Relaxed structures: Sn3GeSe8

The Ge and Sn atoms of Sn3GeSe8 were arranged in different patterns on the sites that they share. All patterns used one cell of 24 atoms with 8 of these sites, and the atoms and the lattice relaxed.

Sn3GeSe8 (C2/m), relaxed in PBE+D3(BJ) (GPAW):
{"group": "C2/m", "cell": {"a": 11.93, "b": 7.568, "c": 8.859, "beta": 132.23}, "sites": [["Ge", "2a", 0, 0, 0], ["Se", "4i", 0.1997, 0, 0.6666], ["Se", "4i", 0.2084, 0.5, 0.6803], ["Se", "8j", 0.0499, 0.2391, 0.8398], ["Sn", "2b", 0, 0.5, 0], ["Sn", "4f", 0.25, 0.25, 0.5]]}

Sn3GeSe8 (P2/m), relaxed in PBE+D3(BJ) (GPAW):
{"group": "P2/m", "cell": {"a": 6.556, "b": 3.783, "c": 11.933, "beta": 90.15}, "sites": [["Ge", "1a", 0, 0, 0], ["Se", "2m", 0.3193, 0, 0.1295], ["Se", "2m", 0.3345, 0, 0.6356], ["Se", "2n", 0.1539, 0.5, 0.8733], ["Se", "2n", 0.1666, 0.5, 0.3661], ["Sn", "1c", 0, 0, 0.5], ["Sn", "1e", 0.5, 0.5, 0], ["Sn", "1h", 0.5, 0.5, 0.5]]}
